Relaxed structures from a DFT study of C on Se's site in As2Se3 (C2/m)

They can include metastable forms and reference structures, such as a clean host or a free molecule. Learned potentials proposed many of the starting structures, and made any amorphous part.

A periodic cell (As20CSe29, charge -2), relaxed in r2SCAN+rVV10:
50
Lattice="-0.8078 0 9.4708 6.8407 -9.333 0.0162 6.8407 9.333 0.0162" pbc="T T T"
Se 5.206 -1.844 0.176
Se 5.202 1.859 0.186
Se 4.998 -5.601 0.408
Se 4.995 5.614 0.412
Se 11.807 0.01 0.488
As 2.802 -1.796 1.223
As 2.802 1.813 1.22
As 9.492 -3.81 1.279
As 9.498 3.832 1.274
As 9.525 0.007 1.428
Se 7.261 -7.55 2.824
Se 6.993 -3.75 2.754
Se 6.953 0.008 2.824
Se 6.997 3.765 2.761
Se 7.268 7.567 2.823
Se 10.163 -1.827 3.238
Se 10.163 1.838 3.237
Se 3.437 -3.804 3.303
Se 3.433 3.817 3.303
C 3.311 0.008 3.86
As 8.016 -5.597 4.109
As 7.948 -1.892 4.124
As 7.953 1.909 4.131
As 8.023 5.612 4.111
As 1.432 0.009 4.352
As 4.265 -1.483 4.708
As 4.264 1.501 4.708
As 4.946 -5.651 5.517
As 11.657 0.006 5.524
As 4.954 5.664 5.523
Se 9.523 -3.665 6.341
Se 2.516 -1.96 6.348
Se 2.516 1.976 6.347
Se 9.517 3.68 6.337
Se 9.401 0.006 6.395
Se 5.616 0.009 6.458
Se 5.806 -7.548 6.89
Se 5.823 -3.853 6.854
Se 5.829 3.868 6.862
Se 5.808 7.564 6.892
As 3.576 0.01 7.915
As 3.635 -3.68 8.067
As 3.636 3.704 8.07
As 10.158 -1.887 8.261
As 10.158 1.9 8.264
Se 7.829 -1.941 9.18
Se 1.042 0.004 9.239
Se 7.828 1.949 9.187
Se 7.866 -5.763 9.303
Se 7.863 5.78 9.304

A periodic cell (As40CSe59, charge -2), relaxed in r2SCAN+rVV10:
100
Lattice="-13.6814 0 -0.0324 -6.0329 9.333 -9.487 -6.0329 -9.333 -9.487" pbc="T T T"
Se -13.889 0.008 -18.551
As -16.177 0.002 -17.649
Se -11.635 -1.828 -16.215
Se -18.756 -0.004 -16.205
Se -11.647 1.84 -16.236
Se -15.49 -1.847 -15.846
Se -15.483 1.841 -15.847
C -22.427 0.04 -15.22
As -10.803 -3.768 -14.888
As -17.715 -1.89 -14.895
As -17.701 1.894 -14.887
As -10.839 3.777 -14.907
As -10.61 0.012 -14.639
As -21.431 -1.434 -14.366
As -21.466 1.523 -14.366
As -14.106 -3.751 -13.652
As -14.107 -0.008 -13.652
As -14.112 3.734 -13.665
Se -9.373 -5.677 -12.696
Se -16.32 -3.734 -12.659
Se -9.552 -1.955 -12.746
Se -16.348 -0.009 -12.664
Se -9.567 1.975 -12.701
Se -16.33 3.724 -12.689
Se -9.367 5.669 -12.663
Se -20.091 -0.013 -12.546
Se -13.101 -5.564 -12.288
Se -13.1 -1.85 -12.289
Se -13.105 1.839 -12.295
Se -13.12 5.555 -12.287
Se -19.889 -3.863 -12.23
Se -19.889 3.852 -12.23
As -8.467 0.006 -11.111
As -8.407 -3.735 -10.969
As -8.414 3.731 -10.966
As -15.526 -1.894 -10.88
As -15.539 1.879 -10.882
As -15.402 5.643 -10.852
As -8.679 -7.467 -10.807
As -15.395 -5.661 -10.845
As -8.667 7.449 -10.79
Se -10.998 -7.405 -9.89
Se -17.87 -1.952 -9.92
Se -11.066 0.001 -9.857
Se -17.879 1.928 -9.92
Se -10.992 7.397 -9.886
Se -11.022 -3.658 -9.836
Se -11.012 3.657 -9.841
Se -17.816 -5.78 -9.744
Se -17.836 5.778 -9.732
Se -7.721 -1.837 -9.363
Se -7.711 1.819 -9.364
Se -14.509 -7.486 -9.262
Se -14.506 7.457 -9.278
Se -7.798 -5.556 -9.172
Se -14.643 -3.718 -9.196
Se -14.69 0.012 -9.187
Se -14.654 3.726 -9.205
Se -7.795 5.572 -9.156
As -10.127 -1.841 -8.429
As -10.12 1.844 -8.425
As -10.144 -5.519 -8.282
As -16.983 -3.705 -8.29
As -16.993 3.723 -8.275
As -10.142 5.527 -8.273
As -16.944 -7.498 -8.184
As -16.975 0.012 -8.245
As -16.941 7.486 -8.19
Se -12.65 -5.58 -6.778
Se -5.814 -3.704 -6.837
Se -12.564 -1.824 -6.788
Se -5.856 0 -6.791
Se -12.558 1.826 -6.801
Se -5.807 3.699 -6.819
Se -12.65 5.572 -6.799
Se -16.275 -1.831 -6.426
Se -16.27 1.824 -6.431
Se -16.222 -5.534 -6.291
Se -9.376 -3.764 -6.296
Se -9.382 3.764 -6.284
Se -16.21 5.522 -6.312
Se -9.299 0.006 -6.132
As -4.833 -1.86 -5.463
As -11.619 -3.712 -5.431
As -11.597 0.001 -5.375
As -4.823 1.862 -5.449
As -11.63 3.718 -5.438
As -8.172 -1.83 -4.295
As -8.165 1.822 -4.291
As -14.734 -3.695 -4.082
As -14.824 -0.01 -4.074
As -14.731 3.682 -4.09
Se -10.301 -1.879 -3.177
Se -10.29 1.885 -3.161
Se -3.411 -0.002 -3.118
Se -7.085 -0.005 -2.889
Se -13.816 -1.793 -2.719
Se -13.817 1.781 -2.726
As -9.365 -0.008 -1.347
Se -11.777 -0.002 -0.266

A periodic cell (As20CSe29), relaxed in r2SCAN+rVV10:
50
Lattice="-0.8078 0 9.4708 6.8407 -9.333 0.0162 6.8407 9.333 0.0162" pbc="T T T"
Se 5.219 1.805 0.148
Se 5.23 -1.915 0.174
Se 4.978 5.527 0.33
Se 4.988 -5.619 0.374
Se 11.737 -0.043 0.409
As 9.385 -3.78 1.039
As 2.704 1.782 1.046
As 2.825 -1.81 1.225
As 9.472 0.04 1.417
As 9.507 3.854 1.352
Se 7.122 -7.496 2.74
Se 6.979 -3.775 2.733
Se 6.926 -0.03 2.825
Se 7.008 3.767 2.759
Se 7.305 7.582 2.779
Se 10.168 -1.882 3.143
Se 3.475 -3.843 3.231
Se 10.136 1.788 3.225
Se 3.382 3.868 3.238
As 7.903 -5.566 4.086
As 8.014 -1.912 4.131
As 7.895 1.876 4.098
As 8.113 5.608 4.149
As 1.012 0.112 4.299
As 4.309 2.002 4.45
C 3.003 0.495 4.542
As 4.158 -1.124 4.929
As 4.935 -5.698 5.477
As 11.637 0.015 5.48
As 4.954 5.691 5.488
Se 2.596 1.755 6.113
Se 9.518 -3.728 6.249
Se 9.486 3.662 6.291
Se 2.436 -1.951 6.375
Se 9.353 -0.035 6.363
Se 5.676 -0.095 6.526
Se 5.791 -3.89 6.796
Se 5.766 -7.561 6.873
Se 5.913 3.95 6.895
Se 5.749 7.572 6.876
As 3.608 -3.754 7.979
As 3.709 -0.104 8.039
As 10.072 -1.808 8.088
As 3.805 3.763 8.133
As 10.1 1.914 8.298
Se 7.814 -5.814 9.143
Se 7.753 -1.97 9.065
Se 1.018 -0.039 9.161
Se 7.785 1.927 9.184
Se 7.86 5.795 9.362

A periodic cell (As40CSe59), relaxed in r2SCAN+rVV10:
100
Lattice="-13.6814 0 -0.0324 -6.0329 9.333 -9.487 -6.0329 -9.333 -9.487" pbc="T T T"
Se -13.938 -0.025 -18.581
As -16.218 0.011 -17.643
Se -11.59 -1.769 -16.208
Se -18.808 -0.013 -16.229
Se -11.815 1.874 -16.226
Se -15.521 -1.85 -15.861
Se -15.547 1.821 -15.86
As -17.751 -1.893 -14.906
As -17.775 1.872 -14.906
As -10.943 3.764 -14.885
As -10.708 -3.697 -14.805
As -11.005 0.108 -14.664
As -21.373 1.996 -14.534
C -22.699 0.512 -14.447
As -21.567 -1.112 -14.015
As -14.17 -3.735 -13.713
As -14.139 0.006 -13.626
As -14.141 3.687 -13.633
Se -9.463 1.793 -12.873
Se -9.424 -5.667 -12.705
Se -16.378 -3.739 -12.689
Se -16.39 -0.001 -12.672
Se -16.382 3.711 -12.68
Se -9.383 5.602 -12.683
Se -9.692 -1.926 -12.621
Se -13.16 -5.546 -12.352
Se -20.082 -0.076 -12.39
Se -19.947 -3.886 -12.256
Se -13.183 -1.842 -12.251
Se -13.157 5.512 -12.278
Se -13.15 1.839 -12.241
Se -19.828 3.95 -12.121
As -8.495 -3.755 -11.01
As -15.452 -5.586 -10.941
As -15.545 -1.82 -10.897
As -15.392 5.591 -10.88
As -8.773 7.453 -10.873
As -8.706 -7.481 -10.777
As -8.383 -0.033 -10.831
As -15.62 1.895 -10.841
As -8.291 3.765 -10.799
Se -11.045 -7.421 -9.9
Se -17.873 -5.758 -9.867
Se -17.938 -1.913 -9.919
Se -17.922 1.909 -9.871
Se -11.062 7.346 -9.907
Se -11.085 -3.676 -9.836
Se -11.104 0.008 -9.782
Se -11.069 3.617 -9.819
Se -17.826 5.815 -9.666
Se -14.498 7.45 -9.363
Se -14.595 -7.486 -9.328
Se -7.747 -1.897 -9.254
Se -7.656 1.806 -9.267
Se -7.85 -5.603 -9.176
Se -14.692 -3.715 -9.237
Se -14.729 0.009 -9.194
Se -14.668 3.729 -9.189
Se -7.81 5.529 -9.159
As -16.961 -7.514 -8.447
As -17.037 -3.599 -8.38
As -10.204 -1.89 -8.359
As -10.24 1.835 -8.352
As -10.202 -5.544 -8.306
As -10.245 5.515 -8.302
As -16.829 7.523 -8.269
As -17.044 0.068 -8.248
As -16.979 3.801 -8.145
Se -12.711 -5.599 -6.805
Se -5.852 -3.743 -6.766
Se -12.596 -1.848 -6.781
Se -12.544 1.815 -6.784
Se -12.648 5.559 -6.804
Se -5.857 -0.028 -6.736
Se -5.795 3.74 -6.73
Se -16.274 -1.876 -6.443
Se -16.281 1.816 -6.408
Se -16.287 -5.497 -6.32
Se -9.427 -3.796 -6.303
Se -16.157 5.532 -6.34
Se -9.302 -0.035 -6.17
Se -9.372 3.761 -6.248
As -11.677 -3.752 -5.433
As -4.79 -1.886 -5.405
As -4.839 1.87 -5.415
As -11.627 3.716 -5.394
As -11.596 -0.036 -5.344
As -8.198 -1.841 -4.371
As -8.196 1.864 -4.391
As -14.736 -3.671 -4.063
As -14.856 -0.011 -4.11
As -14.773 3.674 -4.118
Se -10.323 -1.902 -3.233
Se -10.32 1.868 -3.246
Se -3.459 -0.042 -3.145
Se -7.119 -0.016 -2.957
Se -13.855 -1.773 -2.728
Se -13.861 1.768 -2.749
As -9.362 -0.029 -1.517
Se -11.783 -0.038 -0.407

A periodic cell (As20CSe29), relaxed in r2SCAN+rVV10:
50
Lattice="-0.8078 0 9.4708 6.8407 -9.333 0.0162 6.8407 9.333 0.0162" pbc="T T T"
Se 5.204 -1.846 0.102
Se 5.192 1.793 0.098
Se 5.033 -5.638 0.367
Se 11.826 -0.007 0.426
Se 5.029 5.633 0.412
As 2.887 -1.868 1.219
As 2.834 1.854 1.195
As 9.527 -3.753 1.276
As 9.546 3.775 1.286
As 9.501 0.006 1.36
Se 6.999 -3.762 2.699
Se 6.98 0 2.688
Se 7.015 3.769 2.706
Se 7.261 -7.548 2.775
Se 7.32 7.568 2.797
Se 3.502 -3.849 3.196
Se 10.155 -1.844 3.208
Se 10.163 1.832 3.228
Se 3.452 3.82 3.244
As 8.026 -5.569 4.074
As 7.93 -1.877 4.065
As 7.929 1.883 4.061
As 8.087 5.576 4.077
C 3.224 0.087 4.218
As 1.287 0.037 4.303
As 4.308 1.613 4.823
As 4.161 -1.475 4.886
As 4.964 -5.693 5.48
As 11.663 -0.015 5.495
As 4.953 5.655 5.497
Se 9.511 -3.702 6.326
Se 9.516 3.659 6.299
Se 2.354 -1.991 6.404
Se 5.621 -0.057 6.359
Se 9.409 -0.027 6.384
Se 2.499 2.026 6.36
Se 5.806 -3.862 6.805
Se 5.799 -7.574 6.874
Se 5.836 3.867 6.851
Se 5.79 7.546 6.875
As 3.609 -3.77 8.004
As 3.446 -0.006 7.979
As 3.637 3.769 8.066
As 10.181 -1.858 8.229
As 10.179 1.847 8.239
Se 7.834 1.892 9.146
Se 7.835 -1.904 9.163
Se 1.126 -0.007 9.178
Se 7.888 -5.757 9.295
Se 7.895 5.758 9.328

A periodic cell (As20CSe29), relaxed in r2SCAN+rVV10:
50
Lattice="-0.8078 0 9.4708 6.8407 -9.333 0.0162 6.8407 9.333 0.0162" pbc="T T T"
Se 5.067 -5.613 0.295
Se 11.987 -0.002 0.331
Se 5.067 5.613 0.299
Se 5.044 -1.869 0.417
Se 5.039 1.876 0.417
As 9.537 -3.718 1.183
As 9.535 3.717 1.186
As 2.854 -1.939 1.442
As 9.597 0 1.418
As 2.843 1.944 1.438
C 2.507 0.001 1.879
Se 6.892 -7.371 2.797
Se 7.128 -3.75 2.803
Se 7.17 -0.001 2.785
Se 7.131 3.753 2.807
Se 6.9 7.367 2.803
Se 10.362 -1.909 3.349
Se 3.485 -3.591 3.372
Se 10.363 1.904 3.354
Se 3.478 3.589 3.365
As 1.376 0.001 3.458
As 8.021 -5.631 4.173
As 8.123 -1.878 4.153
As 8.122 1.874 4.154
As 8.029 5.629 4.185
As 11.533 0.003 5.317
As 4.927 -5.56 5.374
As 4.928 5.565 5.378
As 4.749 -1.8 5.522
As 4.748 1.802 5.524
Se 9.55 -3.764 6.288
Se 9.551 3.765 6.291
Se 2.521 -1.849 6.435
Se 9.398 0 6.366
Se 2.521 1.852 6.437
Se 5.843 -3.617 6.732
Se 5.842 3.62 6.734
Se 5.782 -7.486 6.776
Se 5.785 7.485 6.777
Se 5.717 0.003 7.025
As 3.26 -3.784 8.092
As 3.261 3.781 8.092
As 10.349 -1.848 8.199
As 10.352 1.847 8.201
As 3.368 0.001 8.341
Se 7.818 -5.32 8.96
Se 7.817 5.319 8.963
Se 7.906 -1.793 9.304
Se 7.905 1.795 9.306
Se 0.898 -0.005 9.468

A periodic cell (As20CSe29, charge -1, atomic moments summing to 0.7 μB), relaxed in r2SCAN+rVV10:
50
Lattice="-0.8078 0 9.4708 6.8407 -9.333 0.0162 6.8407 9.333 0.0162" pbc="T T T"
Se 5.034 -5.501 0.301
Se 12.018 0.004 0.313
Se 5.039 5.514 0.311
Se 4.913 -1.786 0.416
Se 4.919 1.784 0.411
As 9.521 -3.782 1.244
As 9.51 3.777 1.238
As 9.691 -0.001 1.327
As 2.674 -1.575 1.568
As 2.668 1.567 1.586
Se 7.095 -3.653 2.707
C 2.855 -0.012 2.731
Se 7.196 -0.002 2.681
Se 7.094 3.655 2.705
Se 6.964 -7.31 2.8
Se 6.964 7.312 2.814
Se 3.414 -3.639 3.206
Se 3.416 3.637 3.225
Se 10.357 -1.907 3.277
Se 10.357 1.911 3.27
As 1.417 -0.016 3.932
As 7.994 -5.555 4.079
As 8.113 -1.85 4.083
As 8.113 1.848 4.08
As 8.007 5.553 4.083
As 4.846 -5.522 5.401
As 4.798 -1.807 5.41
As 11.713 -0.003 5.376
As 4.8 1.808 5.422
As 4.838 5.522 5.4
Se 2.542 -1.828 6.241
Se 2.545 1.837 6.268
Se 9.49 3.745 6.345
Se 9.487 -3.744 6.351
Se 9.528 0.002 6.351
Se 5.853 -7.421 6.717
Se 5.834 -3.625 6.736
Se 5.84 3.629 6.734
Se 5.855 7.421 6.716
Se 5.791 -0.005 6.815
As 3.248 -3.68 8.228
As 10.322 -1.906 8.177
As 3.26 0.007 8.208
As 10.318 1.899 8.174
As 3.253 3.671 8.231
Se 7.806 -5.503 9.129
Se 0.933 0.004 9.124
Se 7.799 5.498 9.125
Se 7.966 -1.822 9.22
Se 7.96 1.809 9.214

A periodic cell (As20CSe29, charge -1, atomic moments summing to 0.6 μB), relaxed in r2SCAN+rVV10:
50
Lattice="-0.8078 0 9.4708 6.8407 -9.333 0.0162 6.8407 9.333 0.0162" pbc="T T T"
Se 5.11 -1.768 0.073
Se 5.079 1.842 0.14
Se 11.832 0.125 0.224
Se 5.109 5.588 0.236
Se 4.87 -5.466 0.267
As 2.682 1.779 1.056
As 9.228 3.785 1.156
As 9.58 -3.802 1.369
As 9.564 -0.061 1.406
Se 7.191 -3.705 2.645
As 2.919 -1.323 2.636
Se 7.12 -0.043 2.731
Se 7.066 3.725 2.823
Se 7.375 7.588 2.798
Se 7.234 -7.514 2.927
Se 10.486 -1.809 3.037
Se 10.306 1.872 3.126
Se 3.572 3.845 3.146
Se 3.42 -3.675 3.168
As 8.233 -5.577 4.129
As 8.037 -1.89 4.068
As 8.165 1.869 4.161
As 8.047 5.519 4.258
C 2.891 -0.525 4.471
As 1.018 0.225 4.711
As 4.205 0.99 4.718
As 5.557 -2.086 5.205
As 4.821 -5.615 5.332
As 11.62 0.017 5.408
As 4.916 5.627 5.407
Se 2.745 -1.858 5.927
Se 9.351 3.782 6.037
Se 2.434 1.97 6.072
Se 9.463 -3.66 6.236
Se 9.35 0.006 6.285
Se 5.756 0.03 6.372
Se 5.755 3.786 6.737
Se 5.696 -7.415 6.796
Se 5.924 -3.892 6.751
Se 5.785 7.537 6.752
As 10.116 -1.902 8.138
As 3.255 -0.098 8.079
As 3.655 3.799 8.09
As 10.025 1.86 8.167
As 3.181 -3.597 8.409
Se 0.975 0.062 8.997
Se 7.86 -1.895 9.138
Se 7.708 1.895 9.136
Se 7.834 -5.684 9.317
Se 7.744 5.743 9.309

A periodic cell (As20CSe29, charge -4), relaxed in r2SCAN+rVV10:
50
Lattice="-0.8078 0 9.4708 6.8407 -9.333 0.0162 6.8407 9.333 0.0162" pbc="T T T"
Se 5.19 -1.812 0.151
Se 5.048 5.543 0.222
Se 11.847 0.037 0.341
Se 4.966 -5.631 0.372
Se 5.057 1.709 0.474
As 2.653 1.903 1.164
As 9.457 -3.821 1.348
As 9.521 -0.008 1.294
As 9.483 3.953 1.342
As 2.845 -1.584 2.244
Se 7.136 -3.736 2.662
Se 7.113 -0.066 2.725
Se 7.028 3.701 2.871
Se 7.254 7.395 2.875
Se 7.207 -7.61 2.982
Se 3.693 -3.684 3.105
Se 3.495 3.862 3.115
Se 10.314 -1.873 3.162
Se 10.289 1.832 3.262
C 3.181 -0.501 3.929
As 8.095 -1.911 4.056
As 8.159 -5.665 4.152
As 8.129 1.867 4.188
As 4.41 1.05 4.315
As 7.705 5.535 4.379
As 1.413 0.051 4.639
As 4.172 -1.863 5.204
As 5.307 5.679 5.28
As 4.735 -5.567 5.403
As 11.618 0.045 5.402
Se 2.665 1.911 5.816
Se 5.635 -0.074 6.133
Se 9.38 -0.064 6.298
Se 9.311 3.692 6.281
Se 9.315 -3.752 6.496
Se 2.192 -1.972 6.591
Se 5.739 -7.485 6.747
Se 5.667 -3.8 6.681
Se 5.805 3.861 6.725
Se 5.787 7.566 6.793
As 3.556 3.981 7.915
As 10.071 -1.888 8.11
As 3.307 -3.601 8.261
As 10.112 1.919 8.286
As 3.382 0.002 8.372
Se 7.799 -1.795 9.138
Se 1.029 0.151 9.08
Se 7.796 1.857 9.207
Se 7.742 -5.665 9.328
Se 7.866 5.685 9.336

A periodic cell (As20CSe29, charge -3, atomic moments summing to 0.6 μB), relaxed in r2SCAN+rVV10:
50
Lattice="-0.8078 0 9.4708 6.8407 -9.333 0.0162 6.8407 9.333 0.0162" pbc="T T T"
Se 5.235 -1.717 0.153
Se 5.058 5.602 0.224
Se 4.984 -5.568 0.339
Se 5.068 1.853 0.349
Se 11.887 0.048 0.368
As 2.641 1.987 1.137
As 9.453 3.898 1.175
As 9.359 -3.714 1.343
As 9.58 0.052 1.285
As 2.894 -1.61 2.159
Se 7.059 -3.61 2.539
Se 7.05 0.078 2.615
Se 6.998 3.742 2.748
Se 7.262 7.409 2.821
Se 7.261 -7.632 2.915
Se 3.449 3.977 3.092
Se 3.546 -3.724 3.21
Se 10.193 -1.792 3.181
Se 10.272 1.878 3.225
C 3.244 -0.486 3.84
As 7.918 -1.837 3.96
As 8.06 1.883 4.055
As 8.203 -5.758 4.216
As 4.403 1.135 4.208
As 7.742 5.516 4.254
As 1.433 -0.022 4.546
As 4.244 -1.779 5.092
As 4.917 -5.497 5.43
As 11.708 0.09 5.409
As 5.166 5.722 5.372
Se 2.627 1.982 5.742
Se 5.592 0.146 6.077
Se 9.462 0.016 6.292
Se 9.482 3.733 6.281
Se 9.516 -3.659 6.361
Se 2.28 -1.935 6.482
Se 5.804 -3.74 6.714
Se 5.816 3.895 6.727
Se 5.849 -7.472 6.767
Se 5.868 7.609 6.792
As 3.591 3.987 7.997
As 10.165 -1.791 8.136
As 3.398 -3.578 8.223
As 10.19 1.959 8.156
As 3.381 0.041 8.358
Se 7.85 -1.711 9.041
Se 7.861 1.938 9.097
Se 1.043 0.136 9.175
Se 7.735 -5.585 9.269
Se 7.929 5.747 9.271

A periodic cell (As20CSe29), relaxed in HSE06:
50
Lattice="-0.8078 0 9.4708 6.8407 -9.333 0.0162 6.8407 9.333 0.0162" pbc="T T T"
Se 5.365 -2.028 0.131
Se 5.246 1.59 0.084
Se 8.474 5.849 0.116
Se 5.013 5.5 0.327
Se 4.954 -5.59 0.431
Se 11.69 0.11 0.416
As 9.452 -3.813 0.948
As 2.838 1.741 0.928
As 2.476 -1.666 1.399
As 9.425 0.065 1.449
As 9.177 3.942 1.581
Se 6.977 -3.781 2.601
Se 7.155 -7.366 2.708
Se 6.903 -0.166 2.742
Se 6.977 3.601 2.796
Se 7.383 7.752 2.894
Se 10.169 -1.945 3.04
Se 10.04 1.695 3.243
Se 3.482 -3.832 3.256
Se 3.349 3.937 3.251
As 7.869 -5.5 4.033
As 7.981 -1.979 3.978
As 7.79 1.762 4.087
As 1.003 0.284 4.305
As 4.275 2.083 4.419
C 2.969 0.611 4.578
As 4.063 -1.039 4.808
As 8.503 5.519 4.753
As 4.847 -5.71 5.402
As 11.664 -0.003 5.45
As 5.158 5.766 5.467
Se 9.347 3.598 6.088
Se 2.388 -1.972 6.213
Se 2.71 1.808 6.175
Se 9.717 -3.759 6.317
Se 9.386 -0.141 6.306
Se 5.651 -0.202 6.428
Se 5.651 -7.526 6.799
Se 5.712 -4.001 6.813
Se 5.865 7.637 6.834
Se 6.03 4.05 6.88
As 10.079 -1.774 8.017
As 3.825 3.914 8.021
As 3.867 -0.218 8.058
As 3.729 -3.831 8.225
As 10.014 1.959 8.494
Se 7.826 -2.05 8.919
Se 7.964 -5.855 9.015
Se 0.954 -0.02 9.161
Se 7.717 1.899 9.27

A periodic cell (As20CSe29, charge -1, net moment 1 μB), relaxed in HSE06:
50
Lattice="-0.8078 0 9.4708 6.8407 -9.333 0.0162 6.8407 9.333 0.0162" pbc="T T T"
Se 5.031 -5.505 0.189
Se 11.937 0.072 0.35
Se 5.09 1.688 0.449
Se 4.994 -1.867 0.461
Se 5.067 5.631 0.465
As 2.607 -1.707 1.149
As 9.417 3.82 1.145
As 9.589 -3.851 1.358
As 9.654 0.053 1.491
As 2.799 1.427 1.537
Se 7.034 -7.411 2.49
Se 7.086 -3.745 2.718
C 2.823 -0.343 2.696
Se 7.208 0.028 2.744
Se 7.219 3.769 2.823
Se 6.892 7.328 2.857
Se 3.493 -3.615 3.175
Se 10.364 1.898 3.31
Se 10.261 -1.899 3.429
Se 3.386 3.6 3.368
As 1.207 -0.112 3.819
As 4.112 -1.28 3.9
As 7.939 -5.713 3.99
As 8.001 -1.884 4.122
As 8.145 1.915 4.128
As 8.158 5.764 4.29
As 11.578 -0.056 5.418
As 4.986 -5.583 5.505
As 4.841 5.581 5.453
As 5.032 1.916 5.603
Se 2.583 -1.585 5.717
Se 9.554 3.782 6.285
Se 9.41 -0.034 6.427
Se 9.506 -3.811 6.498
Se 2.773 1.912 6.461
Se 5.807 7.456 6.74
Se 5.744 -7.572 6.833
Se 5.96 3.833 6.801
Se 5.771 -3.79 6.851
Se 5.868 0.126 6.965
As 3.587 -3.794 8.077
As 3.706 0.09 8.186
As 10.248 1.779 8.179
As 3.355 3.726 8.242
As 10.244 -1.926 8.345
Se 7.732 5.459 9.117
Se 7.98 -5.598 9.242
Se 0.993 0.057 9.184
Se 7.878 1.807 9.336
Se 7.96 -1.888 9.365

A periodic cell (As20CSe29, charge -2), relaxed in HSE06:
50
Lattice="-0.8078 0 9.4708 6.8407 -9.333 0.0162 6.8407 9.333 0.0162" pbc="T T T"
Se 5.103 2.018 0.212
Se 5.046 5.561 0.225
Se 11.914 -0.04 0.41
Se 5.036 -5.578 0.452
Se 5.038 -1.51 0.548
As 2.595 1.976 1.121
As 9.581 3.866 1.299
As 9.599 -0.044 1.39
As 9.325 -3.812 1.504
As 2.756 -1.446 1.561
Se 7.16 0.109 2.684
Se 7.051 3.765 2.703
Se 6.928 7.361 2.663
Se 7.146 -3.589 2.754
Se 7.101 -7.507 2.923
C 2.832 -0.174 3.095
Se 3.479 3.825 3.211
Se 3.395 -3.638 3.294
Se 10.269 -1.771 3.298
Se 10.261 1.96 3.36
As 4.103 0.828 3.916
As 1.134 -0.178 4.015
As 7.967 5.616 4.031
As 8.024 -1.789 4.079
As 8.02 1.933 4.082
As 8.32 -5.996 4.421
As 4.912 -5.576 5.407
As 11.628 0.097 5.456
As 4.895 5.728 5.471
As 4.9 -1.885 5.563
Se 2.723 1.669 5.714
Se 9.47 -3.591 6.254
Se 2.658 -1.915 6.406
Se 9.45 0.121 6.416
Se 9.575 3.815 6.458
Se 5.897 -7.417 6.723
Se 5.95 -3.77 6.717
Se 5.726 3.896 6.786
Se 5.786 7.615 6.799
Se 5.764 -0.129 6.962
As 3.301 -3.769 8.146
As 3.667 3.869 8.068
As 10.165 -1.868 8.239
As 3.638 0.012 8.23
As 10.27 1.858 8.342
Se 7.944 5.553 9.108
Se 7.981 1.915 9.243
Se 7.871 -1.77 9.264
Se 0.962 0.123 9.293
Se 7.696 -5.54 9.351

A periodic cell (As20CSe29, charge -3, net moment 1 μB), relaxed in HSE06:
50
Lattice="-0.8078 0 9.4708 6.8407 -9.333 0.0162 6.8407 9.333 0.0162" pbc="T T T"
Se 4.991 5.539 0.265
Se 5.086 -5.595 0.374
Se 11.89 -0.046 0.415
Se 5.098 -1.633 0.475
Se 4.992 1.901 0.537
As 9.632 3.912 1.217
As 9.265 -3.883 1.431
As 2.6 1.696 1.354
As 2.824 -1.485 1.488
As 9.583 -0.017 1.46
Se 6.977 7.363 2.56
Se 7.068 -3.632 2.703
Se 7.119 0.093 2.656
Se 7.091 3.816 2.688
C 2.888 0.138 2.76
Se 6.968 -7.495 2.918
Se 3.43 3.707 3.144
Se 3.449 -3.554 3.332
Se 10.191 -1.829 3.346
Se 10.224 1.928 3.368
As 1.222 -0.106 3.807
As 7.928 -1.844 4.041
As 8.012 5.675 4.019
As 4.227 0.704 4.06
As 7.987 1.944 4.06
As 8.315 -6.016 4.438
As 4.784 -1.443 5.403
As 5.027 -5.531 5.472
As 11.616 0.044 5.482
As 4.948 5.633 5.546
Se 2.654 1.629 5.716
Se 9.493 -3.735 6.36
Se 2.66 -1.817 6.419
Se 9.425 0.055 6.437
Se 9.604 3.818 6.411
Se 5.981 -3.823 6.737
Se 5.85 -7.502 6.785
Se 5.734 3.862 6.842
Se 5.785 7.593 6.831
Se 5.797 0.02 7.044
As 3.432 -3.701 7.99
As 3.456 3.906 8.135
As 10.143 -1.816 8.306
As 10.274 1.895 8.295
As 3.72 0.087 8.36
Se 8.031 5.602 9.07
Se 7.742 -5.499 9.256
Se 7.85 -1.732 9.292
Se 0.96 0.02 9.271
Se 7.981 1.945 9.295

A periodic cell (As20CSe29, charge -4), relaxed in HSE06:
50
Lattice="-0.8078 0 9.4708 6.8407 -9.333 0.0162 6.8407 9.333 0.0162" pbc="T T T"
Se 4.999 5.539 0.259
Se 5.077 -5.607 0.378
Se 11.89 -0.047 0.418
Se 5.108 -1.648 0.472
Se 4.935 1.882 0.594
As 9.623 3.922 1.191
As 9.287 -3.865 1.44
As 9.587 -0.007 1.443
As 2.548 1.604 1.417
As 2.812 -1.536 1.509
Se 6.998 7.334 2.529
Se 7.078 -3.645 2.681
Se 7.111 0.085 2.668
Se 7.075 3.8 2.692
C 2.868 0.098 2.768
Se 6.914 -7.523 2.996
Se 3.409 3.755 3.154
Se 3.444 -3.594 3.322
Se 10.191 -1.811 3.328
Se 10.217 1.939 3.377
As 1.217 -0.151 3.833
As 7.937 -1.847 4.032
As 8.011 5.651 4.014
As 4.22 0.721 4.078
As 7.982 1.941 4.07
As 8.298 -6.019 4.441
As 4.805 -1.343 5.384
As 5.066 -5.536 5.486
As 11.639 0.045 5.498
As 4.983 5.606 5.536
Se 2.627 1.634 5.726
Se 9.509 -3.731 6.359
Se 2.686 -1.813 6.398
Se 9.432 0.052 6.425
Se 9.629 3.821 6.402
Se 6.009 -3.831 6.738
Se 5.851 -7.513 6.817
Se 5.808 3.862 6.767
Se 5.789 7.597 6.844
Se 5.81 0.07 7.07
As 3.464 -3.66 7.96
As 3.33 3.931 8.171
As 10.146 -1.813 8.308
As 10.264 1.922 8.29
As 3.714 0.102 8.401
Se 8.048 5.604 9.031
Se 7.776 -5.388 9.145
Se 7.86 -1.708 9.299
Se 0.965 -0.04 9.252
Se 7.965 1.946 9.262
